Relaxed structures: Hf2S3Se

In Hf2S3Se, one Hf atom in 8 (next to 6 S) was replaced by In or Lu. All runs used one cell of 24 atoms, in which the atoms and the lattice relaxed.

Hf2S3Se (P3m1), relaxed in r2SCAN+D3(BJ) (our DFT code):
{"group": "P3m1", "cell": {"a": 3.66, "c": 11.923}, "sites": [["Hf", "1a", 0, 0, 0.0086], ["Hf", "1a", 0, 0, 0.4975], ["S", "1b", "1/3", "2/3", 0.3783], ["S", "1c", "2/3", "1/3", 0.1258], ["S", "1c", "2/3", "1/3", 0.6168], ["Se", "1b", "1/3", "2/3", 0.873]]}

Hf2S3Se (P3m1), relaxed in optB88-vdW (CP2K):
{"group": "P3m1", "cell": {"a": 3.655, "c": 11.774}, "sites": [["Hf", "1a", 0, 0, 0.0105], ["Hf", "1a", 0, 0, 0.496], ["S", "1b", "1/3", "2/3", 0.3747], ["S", "1c", "2/3", "1/3", 0.1298], ["S", "1c", "2/3", "1/3", 0.6175], ["Se", "1b", "1/3", "2/3", 0.8715]]}

In substituting for Hf (next to 6 S) in Hf2S3Se (P3m1), 1 in 8, relaxed in r2SCAN+D3(BJ) (our DFT code):
{"group": "P3m1", "cell": {"a": 7.344, "c": 11.754}, "sites": [["Hf", "1a", 0, 0, 0.9913], ["Hf", "3d", 0.0001, 0.5, 0.5022], ["Hf", "3d", 0.5, 0, 0.9913], ["In", "1a", 0, 0, 0.5019], ["S", "1b", "1/3", "2/3", 0.38], ["S", "1b", "1/3", "2/3", 0.8736], ["S", "1c", "2/3", "1/3", 0.624], ["S", "3d", 0.1715, 0.3429, 0.6246], ["S", "3d", 0.3333, 0.1667, 0.8734], ["S", "3d", 0.3431, 0.1716, 0.3794], ["Se", "1c", "2/3", "1/3", 0.129], ["Se", "3d", 0.1666, 0.3332, 0.1291]]}

In substituting for Hf (next to 6 S) in Hf2S3Se (P3m1), 1 in 8, relaxed in PBE+D3(BJ) (our DFT code):
{"group": "P3m1", "cell": {"a": 7.294, "c": 11.57}, "sites": [["Hf", "1a", 0, 0, 0.9911], ["Hf", "3d", 0.0001, 0.5001, 0.5022], ["Hf", "3d", 0.5, 0, 0.9911], ["In", "1a", 0, 0, 0.5016], ["S", "1b", "1/3", "2/3", 0.3761], ["S", "1b", "1/3", "2/3", 0.8698], ["S", "1c", "2/3", "1/3", 0.6275], ["S", "3d", 0.1719, 0.3438, 0.6284], ["S", "3d", 0.3333, 0.1666, 0.8697], ["S", "3d", 0.3443, 0.1721, 0.3751], ["Se", "1c", "2/3", "1/3", 0.1336], ["Se", "3d", 0.1666, 0.3332, 0.1336]]}

In substituting for Hf (next to 6 S) in Hf2S3Se (P3m1), 1 in 8, relaxed in optB88-vdW (CP2K):
{"group": "P3m1", "cell": {"a": 7.35, "c": 11.654}, "sites": [["Hf", "1a", 0, 0, 0.9897], ["Hf", "3d", 0.5, 0, 0.9898], ["Hf", "3d", 0.5, 0.0001, 0.5028], ["In", "1a", 0, 0, 0.5045], ["S", "1b", "1/3", "2/3", 0.379], ["S", "1b", "1/3", "2/3", 0.8708], ["S", "1c", "2/3", "1/3", 0.6264], ["S", "3d", 0.1736, 0.3473, 0.6279], ["S", "3d", 0.3334, 0.1667, 0.8705], ["S", "3d", 0.3458, 0.1729, 0.3782], ["Se", "1c", "2/3", "1/3", 0.1303], ["Se", "3d", 0.1666, 0.3332, 0.1305]]}

Lu substituting for Hf (next to 6 S) in Hf2S3Se (P3m1), 1 in 8, relaxed in r2SCAN+D3(BJ) (our DFT code):
{"group": "P3m1", "cell": {"a": 7.363, "c": 11.733}, "sites": [["Hf", "1a", 0, 0, 0.9913], ["Hf", "3d", 0, 0.5, 0.5022], ["Hf", "3d", 0.5, 0, 0.9913], ["Lu", "1a", 0, 0, 0.5021], ["S", "1b", "1/3", "2/3", 0.38], ["S", "1b", "1/3", "2/3", 0.8738], ["S", "1c", "2/3", "1/3", 0.6241], ["S", "3d", 0.1727, 0.3454, 0.6243], ["S", "3d", 0.3333, 0.1666, 0.8735], ["S", "3d", 0.3454, 0.1727, 0.3798], ["Se", "1c", "2/3", "1/3", 0.1287], ["Se", "3d", 0.1666, 0.3333, 0.1289]]}

Lu substituting for Hf (next to 6 S) in Hf2S3Se (P3m1), 1 in 8, relaxed in PBE+D3(BJ) (our DFT code):
{"group": "P3m1", "cell": {"a": 7.306, "c": 11.558}, "sites": [["Hf", "1a", 0, 0, 0.991], ["Hf", "3d", 0.0001, 0.5, 0.5021], ["Hf", "3d", 0.5, 0, 0.991], ["Lu", "1a", 0, 0, 0.502], ["S", "1b", "1/3", "2/3", 0.3762], ["S", "1b", "1/3", "2/3", 0.87], ["S", "1c", "2/3", "1/3", 0.6275], ["S", "3d", 0.1726, 0.3452, 0.6279], ["S", "3d", 0.3333, 0.1666, 0.8697], ["S", "3d", 0.3453, 0.1726, 0.3758], ["Se", "1c", "2/3", "1/3", 0.1333], ["Se", "3d", 0.1667, 0.3333, 0.1335]]}
